Relaxed structures: Mn2NiAg

In Mn2NiAg, every Ag atom was replaced by Cd or Au. Each began in the structure of Mn2NiAg, and the atoms and the lattice relaxed within its symmetry.

Mn2NiCd (P4/mmm), held on the lattice of Mn2NiAg, spin-polarized, relaxed in PBE (Quantum ESPRESSO):
{"group": "P4/mmm", "cell": {"a": 2.872, "c": 7.033}, "sites": [["Cd", "1b", 0, 0, 0.5], ["Mn", "2h", 0.5, 0.5, 0.2094], ["Ni", "1a", 0, 0, 0]]}
